Orthorhombic W2Ru5Ir from first principles

The starting structure is a calculated one from the Open Quantum Materials Database.

We optimised the atoms and lattice with plane-wave r2SCAN in our DFT code, keeping the symmetry. For comparison we relaxed it with PBEsol (our DFT code).

Computing times, on virtual CPUs of a shared Intel Xeon server
Method | k-points | One run
r2SCAN (our DFT code) | 9×8×8 | 2.5 min on 2 CPUs
PBEsol (our DFT code) | 9×8×8 | 3.9 min on 1 CPU
SCAN (VASP) | 9×8×8 | not given
HSE06 (our DFT code) | 7×7×7 | 2.3 min on 6 CPUs
One run is the wall time to compute the 8-atom cell from scratch, at fixed geometry with those k-points, plus any analysis of its bands, orbitals and charges, which differs between methods.

The resistivity is only the part that phonons cause in a perfect, ordered crystal, by the Boltzmann equation with harmonic phonons and no thermal expansion. In tests, half of 74 compounds measured 1.1 to 2 times r2SCAN's value, or 1.2 to 2.1 times PBEsol's, in part from their defects. A quarter measured more, carbides often several times as much, and a few about a third less than was computed. Spin-orbit coupling is left out, and can matter with Ir or W: in tests with Ta, W, Re, Ir and Pt, leaving it out put the resistivity 4 to 36% low. The mean over directions is the inverse of the mean conductivity, and is near a polycrystal's value.

Method | Formation energy (eV/atom) | Volume per atom (Å³) | Resistivity from phonons at 300 K (mean over directions), in μΩ cm | Bulk modulus (GPa)
r2SCAN | −0.149 | 14.10 | 20.4 | n/a
PBEsol | −0.153 | 13.93 | 19.9 | 350

It has no band gap in r2SCAN, and the states at the Fermi level are mainly Ru d. It has none in HSE06 either.

At 0 K, r2SCAN finds no imaginary vibration in a supercell of 96 atoms.

data_W2Ru5Ir
_symmetry_space_group_name_H-M 'Amm2'
_symmetry_Int_Tables_number 38
_cell_length_a 4.346
_cell_length_b 5.477
_cell_length_c 9.477
_cell_angle_alpha 90
_cell_angle_beta 90
_cell_angle_gamma 90
loop_
_atom_site_label
_atom_site_fract_x
_atom_site_fract_y
_atom_site_fract_z
Ru1 0 0 0.5011
Ru2 0 0.2512 0.2521
Ru3 0.5 0.2514 0.4168
W1 0 0 0.9994
W2 0.5 0 0.6684
Ir1 0.5 0 0.1682